Relaxed structures: GeSc2Te4

The amount of Pb in GeSc2Te4 was varied, by putting it in place of one Sc atom (site 2 of 2) in cells of 35 and 14 atoms. In each cell the atoms and the lattice relaxed.

Pb substituting for Sc (site 2 of 2) in GeSc2Te4 (I-4m2), 10% Pb, relaxed in PBE (VASP):
35
Lattice="-8.9466 2.9972 5.9342 8.9443 -3.0035 5.9339 2.9573 8.9278 5.9288" pbc="T T T"
Ge -0.112 0.14 0.222
Pb 3.014 -0.034 2.96
Te -5.952 2.977 5.716
Ge 2.828 3.091 5.706
Te 0.004 2.967 5.939
Te -2.978 5.948 5.914
Sc 0.009 5.931 5.927
Te 2.97 5.947 5.898
Sc 5.989 -0.048 5.964
Te 5.957 2.919 5.956
Te 2.995 -0.023 6.14
Ge -3.146 3.12 6.062
Te 6.026 -0.099 8.848
Te 5.961 5.716 8.801
Te 0.015 5.92 8.828
Te -5.976 6.146 8.77
Te -0.015 0.014 8.863
Sc 6.014 2.807 8.903
Sc 0.146 2.949 8.884
Te 3.05 2.969 8.918
Te -3.02 8.869 8.941
Sc -0.106 8.869 8.886
Te 8.96 2.934 8.956
Te -2.758 2.972 8.989
Te 2.785 8.899 9.007
Ge 5.805 6.106 11.711
Sc 3 2.933 11.781
Te 0.036 2.972 11.839
Sc -2.98 8.91 11.821
Te -0.04 8.922 11.84
Te 8.928 5.911 11.879
Te 2.965 5.964 11.867
Ge -0.16 6.084 11.867
Sc 2.99 8.899 11.933
Sc 2.989 6.028 14.827

Pb substituting for Sc (site 2 of 2) in GeSc2Te4 (I-4m2), 25% Pb, relaxed in PBE (VASP):
14
Lattice="-2.9542 -2.9421 -5.9007 -2.991 -2.9993 5.9485 -6.1393 6.1356 -0.0105" pbc="T T T"
Sc -5.985 0.079 -5.894
Te -5.882 -0.049 -2.994
Sc -5.955 -2.937 -2.904
Pb -6.061 3.118 -2.943
Te -3.078 -2.905 -2.846
Te -9.053 0.134 -0.176
Te -5.986 -2.914 0.05
Te -3.036 0.034 0.039
Ge -0.219 0.204 -0.012
Ge -6.246 0.289 -0.008
Sc -9.088 3.132 0.021
Te -6.09 3.095 0.244
Te -3.077 -2.871 2.923
Te -5.888 -0.048 3.076
